Relaxed structures: WRhPt

Films of WRhPt were cut with (010) or (110) faces. Each has the bulk's composition, and bare surfaces. Indices refer to the conventional cell of the ordered crystal (Imm2). The in-plane lattice was held at the bulk's, and all atoms relaxed.

The (010) surface of WRhPt (Imm2), 9.7 Å film, relaxed in r2SCAN:
15
Lattice="8.3136 0 0 0 2.7445 0 0 0 20.7218" pbc="T T F"
Pt 1.457 1.372 6.46
Rh 6.922 1.372 6.514
W 4.149 1.372 6.638
W 0.006 0 8.359
Rh 2.846 0 8.434
Pt 5.565 0 8.441
Pt 1.387 1.372 10.361
W 4.137 1.372 10.361
Rh 7.016 1.372 10.361
Rh 2.846 0 12.288
Pt 5.565 0 12.28
W 0.006 0 12.363
W 4.149 1.372 14.084
Rh 6.922 1.372 14.208
Pt 1.457 1.372 14.262

The (010) surface of WRhPt (Imm2), 9.7 Å film, relaxed in PBEsol:
15
Lattice="8.2663 0 0 0 2.7341 0 0 0 20.7218" pbc="T T F"
Pt 1.44 1.367 6.487
Rh 6.883 1.367 6.535
W 4.132 1.367 6.639
W 0.008 0 8.373
Rh 2.829 0 8.435
Pt 5.533 0 8.446
Pt 1.383 1.367 10.361
W 4.116 1.367 10.361
Rh 6.972 1.367 10.361
W 0.008 0 12.349
Rh 2.829 0 12.287
Pt 5.533 0 12.276
W 4.132 1.367 14.083
Pt 1.44 1.367 14.235
Rh 6.883 1.367 14.187

The (110) surface of WRhPt (Imm2), 8.9 Å film, relaxed in r2SCAN:
12
Lattice="4.7485 0 0 -2.3742 4.1568 0 0 0 19.6938" pbc="T T F"
Rh 0.811 1.345 6.529
Pt -1.535 2.77 6.472
W 3.208 0.016 6.609
Rh 3.923 1.291 8.715
Pt 1.562 2.743 8.722
W -0.827 4.149 8.682
Rh 2.393 1.291 10.978
Pt 0.005 2.743 10.972
W -2.354 4.149 11.012
W 3.108 0.016 13.085
Rh 0.756 1.345 13.165
Pt 3.102 2.77 13.222

The (110) surface of WRhPt (Imm2), 8.9 Å film, relaxed in PBEsol:
12
Lattice="4.7309 0 0 -2.3655 4.1331 0 0 0 19.6938" pbc="T T F"
Rh 0.804 1.338 6.543
Pt -1.536 2.751 6.496
W 3.198 0.014 6.61
Rh 3.907 1.287 8.721
Pt 1.552 2.73 8.728
W -0.831 4.124 8.694
Rh 2.386 1.287 10.973
Pt 0.01 2.73 10.966
W -2.339 4.124 11
W 3.094 0.014 13.084
Rh 0.758 1.338 13.151
Pt 3.098 2.751 13.198
